Relaxed structures: SnPtSe4

Superlattices of SnPtSe4 and SnPtS4 were built with (100) interfaces. Each has n planes of Se and then n of S, and n was varied. Indices refer to the conventional cell of the ordered crystal (C2/m). On the hexagonal axes of the simpler crystal in which Sn and Pt aren't told apart, (100) is of the type {0001}. Each stands free: its atoms and lattice relaxed, so the two kinds of layer share one in-plane lattice. The two pure crystals are given unstrained, in the same structure.

SnPtSe2S2 (Cm), 3 + 3 superlattice, relaxed in rev-vdW-DF2 (VASP):
{"group": "Cm", "cell": {"a": 34.167, "b": 3.725, "c": 6.434, "beta": 99.51}, "sites": [["Pt", "2a", 0.0055, 0.5, 0.5122], ["Pt", "2a", 0.1642, 0, 0.1607], ["Pt", "2a", 0.3312, 0.5, 0.8279], ["S", "2a", 0.0441, 0, 0.402], ["S", "2a", 0.0466, 0.5, 0.8577], ["S", "2a", 0.1241, 0, 0.8155], ["S", "2a", 0.1262, 0.5, 0.2711], ["S", "2a", 0.2023, 0.5, 0.0503], ["S", "2a", 0.2043, 0, 0.5062], ["Se", "2a", 0.2857, 0.5, 0.4755], ["Se", "2a", 0.2884, 0, 0.9366], ["Se", "2a", 0.3739, 0, 0.7187], ["Se", "2a", 0.3766, 0.5, 0.1805], ["Se", "2a", 0.461, 0, 0.1594], ["Se", "2a", 0.4634, 0.5, 0.6222], ["Sn", "2a", 0.0074, 0, 0.0152], ["Sn", "2a", 0.164, 0.5, 0.6605], ["Sn", "2a", 0.331, 0, 0.3278]]}

SnPtSe2S2 (P2/m), 4 + 4 superlattice, relaxed in rev-vdW-DF2 (VASP):
{"group": "P2/m", "cell": {"a": 6.433, "b": 3.725, "c": 22.48, "beta": 91.33}, "sites": [["Pt", "1a", 0, 0, 0], ["Pt", "1c", 0, 0, 0.5], ["Pt", "2n", 0.4943, 0.5, 0.2614], ["S", "2m", 0.3054, 0, 0.44], ["S", "2m", 0.3574, 0, 0.6807], ["S", "2n", 0.1483, 0.5, 0.557], ["S", "2n", 0.1903, 0.5, 0.3232], ["Se", "2m", 0.3069, 0, 0.9317], ["Se", "2m", 0.3417, 0, 0.1983], ["Se", "2n", 0.1518, 0.5, 0.0641], ["Se", "2n", 0.1969, 0.5, 0.8051], ["Sn", "1e", 0.5, 0.5, 0], ["Sn", "1h", 0.5, 0.5, 0.5], ["Sn", "2m", 0.0066, 0, 0.7354]]}

SnPtS4 (C2/m), relaxed in rev-vdW-DF2 (VASP):
{"group": "C2/m", "cell": {"a": 12.686, "b": 3.63, "c": 6.282, "beta": 118.99}, "sites": [["Pt", "2d", 0, 0.5, 0.5], ["S", "4i", 0.1183, 0, 0.4704], ["S", "4i", 0.1257, 0.5, 0.9345], ["Sn", "2a", 0, 0, 0]]}
